Relaxed structures: MgAgF4

One point defect at a time was put into MgAgF4: Mg-on-Ag antisite; O interstitial; H interstitial. The perfect cell has 24 atoms. Its lattice was held, and the atoms relaxed.

MgAgF4 (P21/c), relaxed in PBEsol:
{"group": "P2_1/c", "cell": {"a": 5.697, "b": 4.899, "c": 5.671, "beta": 108.1}, "sites": [["Ag", "2a", 0, 0, 0], ["F", "4e", 0.1532, 0.1741, 0.3585], ["F", "4e", 0.3809, 0.743, 0.7086], ["Mg", "2d", 0.5, 0, 0.5]]}

A neutral Mg-on-Ag antisite in MgAgF4 (P21/c), 24-atom cell, relaxed in PBEsol:
24
Lattice="3.9649 0 5.3689 -1.7325 4.8989 5.3999 -1.7325 -4.8989 5.3999" pbc="T T T"
Mg 0 0 0
F 0.213 0.818 1.904
Ag -0.866 -2.449 2.7
Mg 1.982 0 2.684
Ag -0.866 2.449 2.7
F 0.954 -1.367 3.689
F -0.553 1.587 4.571
F -0.564 -3.413 4.783
Mg 1.116 -2.449 5.384
Ag -1.732 0 5.4
Mg 1.116 2.449 5.384
F -0.076 3.9 6.276
F 0.032 -1.101 6.426
F 1.131 1.381 7.014
F -1.526 0.867 7.387
Mg 0.25 0 8.084
F 2.026 -0.867 8.782
F -0.631 -1.381 9.155
F 0.468 1.101 9.743
F 0.576 -3.9 9.893
F 1.064 3.413 11.386
F 1.053 -1.587 11.597
F -0.454 1.367 12.479
F 0.287 -0.818 14.265

A neutral O interstitial in MgAgF4 (P21/c), 24-atom cell, relaxed in PBEsol:
25
Lattice="3.9649 0 5.3689 -1.7325 4.8989 5.3999 -1.7325 -4.8989 5.3999" pbc="T T T"
O -0.2 0.995 1.731
F 0.163 0.061 2.796
F -0.577 -3.097 4.643
F -0.675 1.782 4.611
Ag -1.694 0.026 5.34
F 0.13 -1.026 6.345
F 0.086 3.898 6.375
F 1.089 -3.51 7.034
F 1.103 1.45 7.013
F -1.515 0.885 7.352
Mg 0.231 0.016 8.044
Ag -2.603 2.425 8.116
F 1.902 -0.939 8.738
F -0.756 -1.357 9.054
F -0.264 3.402 9.181
F 0.438 -3.795 9.749
F 0.391 0.974 9.784
Ag 2.242 -4.868 10.736
Mg -0.658 -2.414 10.723
Mg -0.555 2.428 10.806
F 1.049 -1.6 11.423
F 1.171 3.161 11.574
Ag 1.307 -2.316 13.398
Mg -1.272 -0.066 13.5
F 0.523 -0.561 14.09

A neutral H interstitial in MgAgF4 (P21/c), 24-atom cell, relaxed in PBEsol:
25
Lattice="3.9649 0 5.3689 -1.7325 4.8989 5.3999 -1.7325 -4.8989 5.3999" pbc="T T T"
F 0.214 0.853 1.984
Mg 1.873 -0.026 2.794
F 0.794 -1.048 4.027
F -0.493 -3.279 4.664
F -0.633 1.627 4.69
Ag -1.723 -4.878 5.417
Ag -1.721 -0.072 5.377
Mg 1.081 2.453 5.422
F 0.059 3.626 6.697
F 0.066 -1.557 6.85
F 1.213 1.068 6.823
H 0.438 -2.555 7.164
F -1.478 0.727 7.321
Ag 2.969 2.414 8.129
Ag -2.493 2.454 8.097
Mg 0.228 0.01 8.154
F 1.94 -0.862 8.808
F -0.823 -1.105 9.388
F 0.546 1.338 9.511
F 0.412 -3.562 9.566
Mg -0.493 2.449 10.61
F 1.057 3.258 11.515
F 1.095 -1.641 11.587
F -0.663 1.343 12.37
F 0.144 -0.813 14.241
